Relaxed structures: HfZr3O8

The Zr and Hf atoms of HfZr3O8 were arranged in different patterns on the sites that they share. All patterns used one cell of 24 atoms with 8 of these sites, and the atoms and the lattice relaxed.

HfZr3O8 (P-42m), relaxed in PBE (VASP):
{"group": "P-42m", "cell": {"a": 5.111, "c": 5.267}, "sites": [["Hf", "1c", 0, 0, 0.5], ["O", "4n", 0.2477, 0.2477, 0.6929], ["O", "4n", 0.2514, 0.2514, 0.1948], ["Zr", "1b", 0.5, 0.5, 0.5], ["Zr", "2e", 0, 0.5, 0]]}

HfZr3O8 (C2/c), relaxed in PBE (VASP):
{"group": "C2/c", "cell": {"a": 10.223, "b": 10.223, "c": 7.339, "beta": 134.14}, "sites": [["Hf", "4e", 0, 0.0001, 0.75], ["O", "8f", 0.0266, 0.3743, 0.0553], ["O", "8f", 0.0279, 0.1238, 0.5569], ["O", "8f", 0.2195, 0.125, 0.4426], ["O", "8f", 0.2227, 0.3755, 0.9451], ["Zr", "4e", 0, 0.4998, 0.75], ["Zr", "8f", 0.2493, 0.25, 0.7488]]}
